Relaxed structures: Pd4SiGe3

In Pd4SiGe3, a fraction x of the Pd atoms was replaced by Ni. Every composition used one cell of 16 atoms with 8 of these sites, and the atoms and the lattice relaxed.

Ni5Pd3Si2Ge6 (Pm), relaxed in r2SCAN (doubtful: the k-mesh, or the interpolation on it, may be too coarse):
{"group": "Pm", "cell": {"a": 5.411, "b": 3.479, "c": 11.966, "beta": 90.12}, "sites": [["Ge", "1a", 0.2884, 0, 0.5384], ["Ge", "1a", 0.3153, 0, 0.0505], ["Ge", "1a", 0.8181, 0, 0.2026], ["Ge", "1b", 0.1949, 0.5, 0.7914], ["Ge", "1b", 0.6685, 0.5, 0.9654], ["Ge", "1b", 0.7151, 0.5, 0.4562], ["Ni", "1a", 0.5042, 0, 0.8456], ["Ni", "1a", 0.9983, 0, 0.3932], ["Ni", "1b", 0.003, 0.5, 0.0988], ["Ni", "1b", 0.0046, 0.5, 0.604], ["Ni", "1b", 0.4958, 0.5, 0.1565], ["Pd", "1a", 0.4857, 0, 0.3408], ["Pd", "1a", 0.994, 0, 0.9079], ["Pd", "1b", 0.5194, 0.5, 0.6537], ["Si", "1a", 0.8236, 0, 0.7117], ["Si", "1b", 0.1711, 0.5, 0.2833]]}

Ni3PdSiGe3 (Pm), relaxed in PBEsol (doubtful: the k-mesh, or the interpolation on it, may be too coarse):
{"group": "Pm", "cell": {"a": 5.332, "b": 3.468, "c": 11.675, "beta": 90.29}, "sites": [["Ge", "1a", 0.1706, 0, 0.212], ["Ge", "1a", 0.6973, 0, 0.5389], ["Ge", "1a", 0.7004, 0, 0.0358], ["Ge", "1b", 0.3061, 0.5, 0.4507], ["Ge", "1b", 0.3087, 0.5, 0.953], ["Ge", "1b", 0.8207, 0.5, 0.7966], ["Ni", "1a", 0.0032, 0, 0.4016], ["Ni", "1a", 0.0141, 0, 0.901], ["Ni", "1a", 0.4985, 0, 0.8442], ["Ni", "1a", 0.5156, 0, 0.3458], ["Ni", "1b", 0.9961, 0.5, 0.0952], ["Ni", "1b", 0.9969, 0.5, 0.5965], ["Pd", "1b", 0.4817, 0.5, 0.6586], ["Pd", "1b", 0.5017, 0.5, 0.1597], ["Si", "1a", 0.169, 0, 0.7106], ["Si", "1b", 0.8195, 0.5, 0.2997]]}

Ni4SiGe3 (P21/m), relaxed in PBEsol (doubtful: the k-mesh, or the interpolation on it, may be too coarse):
{"group": "P2_1/m", "cell": {"a": 5.219, "b": 3.445, "c": 11.372, "beta": 90.04}, "sites": [["Ge", "2e", 0.1866, 0.25, 0.2074], ["Ge", "2e", 0.3122, 0.75, 0.9555], ["Ge", "2e", 0.3138, 0.75, 0.453], ["Ni", "2e", 0.0018, 0.25, 0.403], ["Ni", "2e", 0.0085, 0.25, 0.9027], ["Ni", "2e", 0.4804, 0.75, 0.6575], ["Ni", "2e", 0.499, 0.75, 0.1588], ["Si", "2e", 0.1844, 0.25, 0.7054]]}

Ni4SiGe3 (P21/m), relaxed in r2SCAN (doubtful: the k-mesh, or the interpolation on it, may be too coarse):
{"group": "P2_1/m", "cell": {"a": 5.229, "b": 3.442, "c": 11.505, "beta": 90.01}, "sites": [["Ge", "2e", 0.1877, 0.25, 0.2089], ["Ge", "2e", 0.3107, 0.75, 0.9571], ["Ge", "2e", 0.3123, 0.75, 0.4548], ["Ni", "2e", 0, 0.75, 0.5987], ["Ni", "2e", 0.0068, 0.25, 0.9011], ["Ni", "2e", 0.4825, 0.75, 0.6564], ["Ni", "2e", 0.4989, 0.25, 0.8424], ["Si", "2e", 0.1857, 0.25, 0.707]]}
